Crystal record: Hf2ZrPb3 (Cmmm)

Hf2ZrPb3 was derived from Hf2ZrIn3 (Cmmm) by replacing In by Pb.

We optimised the atoms and lattice with plane-wave r2SCAN in our DFT code, keeping the symmetry. For comparison we relaxed it with the hybrid HSE06 (our DFT code), PBEsol (our DFT code) and the machine-learned potential PET-OMat-S.

Computing times, on virtual CPUs of a shared AMD EPYC server
Method | k-points | One run
r2SCAN (our DFT code) | 9×9×9 | 1.8 min on 1 CPU
PBEsol (our DFT code) | 9×9×9 | 76 s on 1 CPU
r2SCAN+rVV10 (VASP) | 9×9×9 | not given
OFR2 (VASP) | 9×9×9 | not given
HSE06 (our DFT code) | 7×7×7 | 96 s on 8 CPUs
HISS (our DFT code) | 7×7×7 | 72 s on 8 CPUs
PET-OMat-S | n/a | under 1 s on 1 CPU
One run is the wall time to compute the 6-atom cell from scratch, at fixed geometry with those k-points, plus any analysis of its bands, orbitals and charges, which differs between methods.

The cell's proportions changed by 23% as it relaxed. HSE06 tends to make a metal's bands too wide and its moments too large, so a GGA is often nearer to measurement. The density of states is a broadened average over interpolated bands, and can be 20% or more from the value at the Fermi level itself.

Property | r2SCAN | HSE06 | PBEsol | PET-OMat-S
Formation energy (eV/atom) | −0.095 | −0.100 | −0.068 | 0.015
Volume per atom (Å³) | 23.67 | 23.55 | 23.00 | 24.02
Bulk modulus (GPa) | n/a | 96 | 97 | 82
Density of states at E_F (states/eV per atom) | 0.37 | 0.30 | 0.43 | n/a
Shear modulus (GPa) | n/a | 40 | 33 | 26
Debye temperature from elasticity (K) | n/a | 208 | 190 | 169
Highest phonon at Γ (cm⁻¹) | 197 | 200 | 197 | 184

It has no band gap in r2SCAN, and the states at the Fermi level are mainly Hf d and Zr d. It has none in HSE06 or HISS either.

At 0 K, r2SCAN finds no imaginary vibration at the zone centre.

The crystal is orthorhombic, Cmmm (No. 65), with a = 4.209 Å, b = 15.809 Å, c = 4.268 Å. Its sites are Zr 2a (0, 0, 0); Pb 2c (0, 1/2, 1/2), 4j (0, 0.1656, 1/2); Hf 4i (0, 0.3304, 0).